Relaxed structures: Ga2TeSe

The Se and Te atoms of Ga2TeSe were arranged in different patterns on the sites that they share. All patterns used one cell of 16 atoms with 8 of these sites, and the atoms and the lattice relaxed.

Ga2TeSe (P3m1), P3m1 order with 40% unlike pairs, relaxed in PBE+D3(BJ) (VASP):
{"group": "P3m1", "cell": {"a": 3.939, "c": 16.135}, "sites": [["Ga", "1a", 0, 0, 0.4216], ["Ga", "1a", 0, 0, 0.5729], ["Ga", "1b", "1/3", "2/3", 0.0713], ["Ga", "1b", "1/3", "2/3", 0.92], ["Se", "1a", 0, 0, 0.8514], ["Se", "1c", "2/3", "1/3", 0.353], ["Te", "1a", 0, 0, 0.1541], ["Te", "1c", "2/3", "1/3", 0.6559]]}

Ga2TeSe (P-6m2), P-6m2 order with 35% unlike pairs, relaxed in PBE+D3(BJ) (VASP):
{"group": "P-6m2", "cell": {"a": 3.939, "c": 32.268}, "sites": [["Ga", "2g", 0, 0, 0.2114], ["Ga", "2g", 0, 0, 0.2871], ["Ga", "2h", "1/3", "2/3", 0.038], ["Ga", "2h", "1/3", "2/3", 0.4623], ["Se", "2g", 0, 0, 0.0721], ["Se", "2i", "2/3", "1/3", 0.3213], ["Te", "2g", 0, 0, 0.4208], ["Te", "2i", "2/3", "1/3", 0.1698]]}

Ga2TeSe (P-6m2), P-6m2 order with 30% unlike pairs, relaxed in PBE+D3(BJ) (VASP):
{"group": "P-6m2", "cell": {"a": 3.937, "c": 16.108}, "sites": [["Ga", "2g", 0, 0, 0.4246], ["Ga", "2h", "1/3", "2/3", 0.0761], ["Se", "2g", 0, 0, 0.1445], ["Te", "2i", "2/3", "1/3", 0.3411]]}

Ga2TeSe (P3m1), P3m1 order with 10% unlike pairs, relaxed in PBE+D3(BJ) (VASP):
{"group": "P3m1", "cell": {"a": 3.937, "c": 16.132}, "sites": [["Ga", "1a", 0, 0, 0.417], ["Ga", "1a", 0, 0, 0.5683], ["Ga", "1b", "1/3", "2/3", 0.0918], ["Ga", "1b", "1/3", "2/3", 0.9404], ["Se", "1a", 0, 0, 0.1599], ["Se", "1c", "2/3", "1/3", 0.3487], ["Te", "1a", 0, 0, 0.8571], ["Te", "1c", "2/3", "1/3", 0.6518]]}
